Relaxed structures: InAlN2

The In and Al atoms of InAlN2 were arranged in different patterns on the sites that they share. All patterns used one cell of 16 atoms with 8 of these sites, and the atoms and the lattice relaxed.

InAlN2 (P3m1), P3m1 order with 25% unlike pairs, relaxed in PBE (VASP):
{"group": "P3m1", "cell": {"a": 3.344, "c": 10.957}, "sites": [["Al", "1a", 0, 0, 0.9851], ["Al", "1b", "1/3", "2/3", 0.7626], ["In", "1a", 0, 0, 0.5131], ["In", "1b", "1/3", "2/3", 0.2364], ["N", "1a", 0, 0, 0.3151], ["N", "1a", 0, 0, 0.8124], ["N", "1b", "1/3", "2/3", 0.0342], ["N", "1b", "1/3", "2/3", 0.591]]}

InAlN2 (P3m1), P3m1 order with 50% unlike pairs, relaxed in PBE (VASP):
{"group": "P3m1", "cell": {"a": 3.336, "c": 5.5}, "sites": [["Al", "1a", 0, 0, 0.4977], ["In", "1c", "2/3", "1/3", 0.998], ["N", "1a", 0, 0, 0.1568], ["N", "1c", "2/3", "1/3", 0.5974]]}

InAlN2 (P3m1), P3m1 order with 38% unlike pairs, relaxed in PBE (VASP):
{"group": "P3m1", "cell": {"a": 3.34, "c": 21.96}, "sites": [["Al", "1a", 0, 0, 0.0043], ["Al", "1a", 0, 0, 0.5037], ["Al", "1a", 0, 0, 0.7539], ["Al", "1b", "1/3", "2/3", 0.1155], ["In", "1a", 0, 0, 0.2402], ["In", "1b", "1/3", "2/3", 0.3784], ["In", "1b", "1/3", "2/3", 0.6287], ["In", "1b", "1/3", "2/3", 0.8789], ["N", "1a", 0, 0, 0.0903], ["N", "1a", 0, 0, 0.3388], ["N", "1a", 0, 0, 0.5892], ["N", "1a", 0, 0, 0.8394], ["N", "1b", "1/3", "2/3", 0.201], ["N", "1b", "1/3", "2/3", 0.4791], ["N", "1b", "1/3", "2/3", 0.7292], ["N", "1b", "1/3", "2/3", 0.9794]]}

InAlN2 (P3m1), P3m1 order with 12% unlike pairs, relaxed in PBE (VASP):
{"group": "P3m1", "cell": {"a": 3.348, "c": 21.868}, "sites": [["Al", "1a", 0, 0, 0.5211], ["Al", "1a", 0, 0, 0.7437], ["Al", "1b", "1/3", "2/3", 0.6324], ["Al", "1b", "1/3", "2/3", 0.8548], ["In", "1a", 0, 0, 0.2567], ["In", "1a", 0, 0, 0.9798], ["In", "1b", "1/3", "2/3", 0.1182], ["In", "1b", "1/3", "2/3", 0.3953], ["N", "1a", 0, 0, 0.0792], ["N", "1a", 0, 0, 0.3562], ["N", "1a", 0, 0, 0.6078], ["N", "1a", 0, 0, 0.8302], ["N", "1b", "1/3", "2/3", 0.2177], ["N", "1b", "1/3", "2/3", 0.497], ["N", "1b", "1/3", "2/3", 0.719], ["N", "1b", "1/3", "2/3", 0.9411]]}
